Relaxed structures: CsKCd2P2

In CsKCd2P2, every K atom was replaced by Na or Rb. Each began in the structure of CsKCd2P2, and the atoms and the lattice relaxed within its symmetry.

CsKCd2P2 (P-3m1), relaxed in PBEsol (VASP):
{"group": "P-3m1", "cell": {"a": 4.379, "c": 10.612}, "sites": [["Cd", "2d", "1/3", "2/3", 0.2691], ["Cs", "1a", 0, 0, 0], ["K", "1b", 0, 0, 0.5], ["P", "2d", "1/3", "2/3", 0.7339]]}

CsKCd2P2 (P-3m1), relaxed in TM (VASP):
{"group": "P-3m1", "cell": {"a": 4.407, "c": 10.41}, "sites": [["Cd", "2d", "1/3", "2/3", 0.2724], ["Cs", "1a", 0, 0, 0], ["K", "1b", 0, 0, 0.5], ["P", "2d", "1/3", "2/3", 0.73]]}

CsNaCd2P2 (P-3m1), relaxed in r2SCAN (VASP):
{"group": "P-3m1", "cell": {"a": 4.417, "c": 9.575}, "sites": [["Cd", "2d", "1/3", "2/3", 0.3126], ["Cs", "1a", 0, 0, 0], ["Na", "1b", 0, 0, 0.5], ["P", "2d", "1/3", "2/3", 0.7069]]}

CsNaCd2P2 (P-3m1), relaxed in PBEsol (VASP):
{"group": "P-3m1", "cell": {"a": 4.387, "c": 9.433}, "sites": [["Cd", "2d", "1/3", "2/3", 0.3112], ["Cs", "1a", 0, 0, 0], ["Na", "1b", 0, 0, 0.5], ["P", "2d", "1/3", "2/3", 0.7108]]}

CsNaCd2P2 (P-3m1), relaxed in TM (VASP) (doubtful: it relaxed to a cell whose proportions differ from the given one's by over 8%):
{"group": "P-3m1", "cell": {"a": 4.495, "c": 8.661}, "sites": [["Cd", "2d", "1/3", "2/3", 0.3456], ["Cs", "1a", 0, 0, 0], ["Na", "1b", 0, 0, 0.5], ["P", "2d", "1/3", "2/3", 0.698]]}

CsRbCd2P2 (P-3m1), relaxed in PBEsol (VASP):
{"group": "P-3m1", "cell": {"a": 4.388, "c": 10.96}, "sites": [["Cd", "2d", "1/3", "2/3", 0.2597], ["Cs", "1a", 0, 0, 0], ["P", "2d", "1/3", "2/3", 0.7417], ["Rb", "1b", 0, 0, 0.5]]}

CsRbCd2P2 (P-3m1), relaxed in TM (VASP):
{"group": "P-3m1", "cell": {"a": 4.414, "c": 10.823}, "sites": [["Cd", "2d", "1/3", "2/3", 0.2609], ["Cs", "1a", 0, 0, 0], ["P", "2d", "1/3", "2/3", 0.7399], ["Rb", "1b", 0, 0, 0.5]]}

CsRbCd2P2 (P-3m1), held on the lattice of CsKCd2P2, relaxed in r2SCAN (VASP):
{"group": "P-3m1", "cell": {"a": 4.417, "c": 10.738}, "sites": [["Cd", "2d", "1/3", "2/3", 0.2615], ["Cs", "1a", 0, 0, 0], ["P", "2d", "1/3", "2/3", 0.7395], ["Rb", "1b", 0, 0, 0.5]]}

CsRbCd2P2 (P-3m1), held on the lattice of CsKCd2P2, relaxed in PBEsol (VASP):
{"group": "P-3m1", "cell": {"a": 4.379, "c": 10.612}, "sites": [["Cd", "2d", "1/3", "2/3", 0.2603], ["Cs", "1a", 0, 0, 0], ["P", "2d", "1/3", "2/3", 0.741], ["Rb", "1b", 0, 0, 0.5]]}

CsRbCd2P2 (P-3m1), held on the lattice of CsKCd2P2, relaxed in TM (VASP):
{"group": "P-3m1", "cell": {"a": 4.407, "c": 10.41}, "sites": [["Cd", "2d", "1/3", "2/3", 0.262], ["Cs", "1a", 0, 0, 0], ["P", "2d", "1/3", "2/3", 0.7389], ["Rb", "1b", 0, 0, 0.5]]}
